Relaxed structures: PdNi

In PdNi, one Ni atom in 16 was replaced by Co or Zn. All runs used one cell of 32 atoms, in which the atoms and the lattice relaxed.

Co substituting for Ni in PdNi (R-3m), 1 in 16, spin-polarized, relaxed in PBEsol (VASP):
{"group": "R-3m", "cell": {"a": 10.606, "c": 12.521}, "sites": [["Co", "3a", 0, 0, 0], ["Ni", "9e", 0, 0.5, 0], ["Ni", "18f", 0, 0.2483, 0], ["Ni", "18h", 0.0835, 0.167, 0.6666], ["Pd", "3b", 0, 0, 0.5], ["Pd", "9d", 0, 0.5, 0.5], ["Pd", "18g", 0, 0.2502, 0.5], ["Pd", "18h", 0.0832, 0.1664, 0.1667]]}

Zn substituting for Ni in PdNi (R-3m), 1 in 16, spin-polarized, relaxed in PBEsol (VASP):
{"group": "R-3m", "cell": {"a": 10.635, "c": 12.519}, "sites": [["Ni", "9e", 0, 0.5, 0], ["Ni", "18f", 0, 0.2555, 0], ["Ni", "18h", 0.0829, 0.1657, 0.6669], ["Pd", "3b", 0, 0, 0.5], ["Pd", "9d", 0, 0.5, 0.5], ["Pd", "18g", 0, 0.2493, 0.5], ["Pd", "18h", 0.084, 0.1679, 0.1662], ["Zn", "3a", 0, 0, 0]]}
